Computed properties of V7Pt (I4/mmm)

The starting structure is a calculated one from the Alexandria database (agm005548087).

Our DFT code relaxed the cell in r2SCAN, with our DFT code's soft PAW datasets, plane waves to 500 eV, Gaussian smearing of 0.1 eV. That geometry also served for the hybrid HSE06 (our DFT code). A copy was also relaxed with PBEsol (our DFT code) and the machine-learned potential MACE-MPA-0.

Computing times, on virtual CPUs of a shared AMD EPYC server
Method | k-points | One run
r2SCAN (our DFT code) | 9×9×9 | 49 s on 1 CPU
r2SCAN (VASP) | 9×9×9 | not given
PBEsol (our DFT code) | 9×9×9 | 35 s on 1 CPU
TASK (VASP) | 9×9×9 | not given
r2SCAN+SOC (our DFT code) | 9×9×9 | 62 s on 4 CPUs
HSE06 (our DFT code) | 9×9×9 | 48 s on 12 CPUs
MACE-MPA-0 | n/a | under 1 s on 1 CPU
One run is the wall time to compute the 8-atom cell from scratch, at fixed geometry with those k-points, plus any analysis of its bands, orbitals and charges, which differs between methods.

HSE06 tends to make a metal's bands too wide and its moments too large, so a GGA is often nearer to measurement. The density of states is a broadened average over interpolated bands, and can be 20% or more from the value at the Fermi level itself.

Property | r2SCAN | HSE06 | PBEsol | MACE-MPA-0
Formation energy (eV/atom) | −0.272 | n/a | −0.252 | −0.208
Volume per atom (Å³) | 13.33 | n/a | 13.06 | 13.56
Bulk modulus (GPa) | n/a | n/a | 221 | 212
Density of states at E_F (states/eV per atom) | 0.70 | 0.51 | 0.72 | n/a
Shear modulus (GPa) | n/a | n/a | 85 | 63
Debye temperature from elasticity (K) | n/a | n/a | 443 | 383
Highest phonon at Γ (cm⁻¹) | n/a | n/a | 320 | 272

It has no band gap in r2SCAN, and the states at the Fermi level are mainly V d. It has none in HSE06 either.

At 0 K, PBEsol finds no imaginary vibration at the zone centre.

The crystal is tetragonal (I4/mmm). Its primitive cell in POSCAR format:
V7Pt
1.0
0 -4.2201 0
-4.2201 0 0
-2.1101 -2.1101 -5.9878
V Pt
7 1
Direct
0 0 0
0.2459 0.2459 0.5082
0.7541 0.7541 0.4918
0.6291 0.1291 0.7418
0.3709 0.8709 0.2582
0.1291 0.6291 0.7418
0.8709 0.3709 0.2582
0.5 0.5 0